Relaxed structures: Mg14HfSn

One point defect at a time was put into Mg14HfSn: Mg vacancy (site 5 of 7); Mg vacancy (site 7 of 7); O interstitial. The perfect cell has 32 atoms. Its lattice was held, and the atoms relaxed.

Mg14HfSn (Amm2), relaxed in PBE (VASP):
{"group": "Amm2", "cell": {"a": 10.359, "b": 6.23, "c": 11.186}, "sites": [["Hf", "2b", 0.5, 0, 0.3304], ["Mg", "2a", 0, 0, 0.3314], ["Mg", "2a", 0, 0, 0.8318], ["Mg", "4c", 0.2484, 0, 0.6678], ["Mg", "4c", 0.2509, 0, 0.1709], ["Mg", "4d", 0, 0.2499, 0.0813], ["Mg", "4e", 0.5, 0.2488, 0.0813], ["Mg", "8f", 0.25, 0.2448, 0.4179], ["Sn", "2b", 0.5, 0, 0.8318]]}

A neutral Mg vacancy (site 5 of 7) in Mg14HfSn (Amm2), 32-atom cell, relaxed in PBE (VASP):
31
Lattice="0 -6.2304 0 10.3594 0 0 0 0 11.1861" pbc="T T T"
Mg 2.588 -4.621 0.892
Mg 7.756 -4.624 0.926
Mg 2.586 -1.583 0.904
Mg 7.759 -1.581 0.922
Sn 5.178 -6.207 1.887
Mg 10.351 -6.221 1.887
Hf 5.157 -3.087 1.935
Mg 10.354 -3.1 1.888
Mg 2.584 -3.136 3.691
Mg 7.743 -3.111 3.694
Mg 2.587 -0.022 3.705
Mg 7.767 -0.014 3.728
Mg 5.172 -4.677 4.703
Mg 10.358 -4.674 4.688
Mg 0.028 -1.565 4.71
Mg 5.114 -1.566 4.749
Mg 2.606 -4.831 6.47
Mg 7.767 -4.705 6.526
Mg 7.788 -1.525 6.518
Mg 0.011 -3.145 7.449
Hf 5.199 -6.22 7.518
Sn 5.162 -3.09 7.462
Mg 0.06 -0.054 7.472
Mg 2.593 -3.069 9.212
Mg 2.613 -6.212 9.255
Mg 7.773 -6.225 9.288
Mg 7.77 -3.107 9.291
Mg 0.009 -4.662 10.259
Mg 5.181 -4.659 10.285
Mg 0.011 -1.561 10.258
Mg 5.175 -1.535 10.29

A neutral Mg vacancy (site 7 of 7) in Mg14HfSn (Amm2), 32-atom cell, relaxed in PBE (VASP):
31
Lattice="0 -6.2304 0 10.3594 0 0 0 0 11.1861" pbc="T T T"
Mg 2.574 -4.644 0.916
Mg 7.748 -4.64 0.912
Mg 2.574 -1.586 0.916
Mg 7.748 -1.59 0.912
Hf 5.152 -3.115 1.867
Mg 10.343 -3.115 1.888
Sn 5.172 0 1.873
Mg 10.357 0 1.866
Mg 2.596 -3.115 3.695
Mg 7.746 -3.115 3.675
Mg 2.582 0 3.728
Mg 7.798 0 3.715
Mg 0.009 -4.675 4.693
Mg 5.191 -4.662 4.675
Mg 0.009 -1.556 4.693
Mg 5.191 -1.568 4.675
Mg 2.609 -4.716 6.54
Mg 7.79 -4.705 6.508
Mg 2.609 -1.515 6.54
Mg 7.79 -1.525 6.508
Mg 0 -3.115 7.487
Sn 5.149 -3.115 7.476
Mg 0.09 0 7.531
Hf 5.218 0 7.477
Mg 2.568 -3.115 9.288
Mg 7.747 -3.115 9.306
Mg 7.776 0 9.266
Mg 0.002 -4.674 10.282
Mg 5.146 -4.7 10.256
Mg 0.002 -1.556 10.282
Mg 5.146 -1.531 10.256

A neutral O interstitial in Mg14HfSn (Amm2), 32-atom cell, relaxed in PBE (VASP):
33
Lattice="0 -6.2304 0 10.3594 0 0 0 0 11.1861" pbc="T T T"
O 6.195 -3.115 0.048
Mg 7.775 -4.669 0.977
Mg 2.538 -4.642 0.977
Mg 2.538 -1.589 0.977
Mg 7.775 -1.561 0.977
Hf 5.155 -3.115 1.855
Mg 10.296 -3.115 1.948
Sn 5.194 0 1.897
Mg 0.003 0 1.958
Mg 7.71 -3.115 3.741
Mg 2.541 -3.115 3.751
Mg 2.578 0 3.77
Mg 7.777 0 3.792
Mg 5.165 -4.667 4.743
Mg 5.165 -1.563 4.743
Mg 10.332 -4.67 4.756
Mg 10.332 -1.561 4.756
Mg 2.575 -4.705 6.571
Mg 7.746 -4.697 6.579
Mg 2.575 -1.525 6.571
Mg 7.746 -1.534 6.579
Sn 5.131 -3.115 7.544
Mg 10.349 0 7.535
Mg 10.33 -3.115 7.55
Hf 5.178 0 7.563
Mg 2.555 0 9.334
Mg 7.764 0 9.322
Mg 2.489 -3.115 9.369
Mg 7.696 -3.115 9.416
Mg 5.104 -4.718 10.294
Mg 10.298 -4.672 10.341
Mg 10.298 -1.558 10.341
Mg 5.104 -1.512 10.294
